Relaxed structures: TaVSe5

In TaVSe5, a fraction x of the Ta atoms was replaced by Nb. Every composition used one cell of 14 atoms with 2 of these sites, and the atoms and the lattice relaxed.

NbVSe5 (Pm), relaxed in PBE+D3(BJ) (VASP):
{"group": "Pm", "cell": {"a": 6.372, "b": 3.732, "c": 8.421, "beta": 109.12}, "sites": [["Nb", "1a", 0.6533, 0, 0.2308], ["Se", "1a", 0.2376, 0, 0.0815], ["Se", "1a", 0.5616, 0, 0.4778], ["Se", "1a", 0.6802, 0, 0.9071], ["Se", "1b", 0.1284, 0.5, 0.6854], ["Se", "1b", 0.9246, 0.5, 0.2825], ["V", "1a", 0.3143, 0, 0.835]]}
